Relaxed structures: SnSi5

A uniaxial stress strained SnSi5 along [100]. Positive strain is tensile. The atoms and the rest of the lattice relaxed, so that the only stress is the imposed one.

SnSi5 (I-4m2), -1.2% uniaxial strain along [100], relaxed in PBEsol (VASP):
{"group": "Imm2", "cell": {"a": 3.916, "b": 3.967, "c": 16.988}, "sites": [["Si", "2a", 0, 0, 0.1713], ["Si", "2a", 0, 0, 0.8281], ["Si", "2b", 0, 0.5, 0.0947], ["Si", "2b", 0, 0.5, 0.406], ["Si", "2b", 0, 0.5, 0.7502], ["Sn", "2a", 0, 0, 0.4997]]}

SnSi5 (I-4m2), -2.4% uniaxial strain along [100], relaxed in PBEsol (VASP):
{"group": "Imm2", "cell": {"a": 3.869, "b": 3.972, "c": 17.057}, "sites": [["Si", "2a", 0, 0, 0.0951], ["Si", "2a", 0, 0, 0.4063], ["Si", "2a", 0, 0, 0.7505], ["Si", "2b", 0, 0.5, 0.171], ["Si", "2b", 0, 0.5, 0.8278], ["Sn", "2b", 0, 0.5, 0.4993]]}

SnSi5 (I-4m2), -3.6% uniaxial strain along [100], relaxed in PBEsol (VASP):
{"group": "Imm2", "cell": {"a": 3.821, "b": 3.984, "c": 17.103}, "sites": [["Si", "2a", 0, 0, 0.1706], ["Si", "2a", 0, 0, 0.8273], ["Si", "2b", 0, 0.5, 0.0958], ["Si", "2b", 0, 0.5, 0.4066], ["Si", "2b", 0, 0.5, 0.751], ["Sn", "2a", 0, 0, 0.4988]]}

SnSi5 (I-4m2), -3.6% uniaxial strain along [100], other dimensions held, relaxed in PBEsol (VASP):
{"group": "Imm2", "cell": {"a": 3.821, "b": 3.964, "c": 16.91}, "sites": [["Si", "2a", 0, 0, 0.0958], ["Si", "2a", 0, 0, 0.4064], ["Si", "2a", 0, 0, 0.7509], ["Si", "2b", 0, 0.5, 0.1707], ["Si", "2b", 0, 0.5, 0.8273], ["Sn", "2b", 0, 0.5, 0.4989]]}
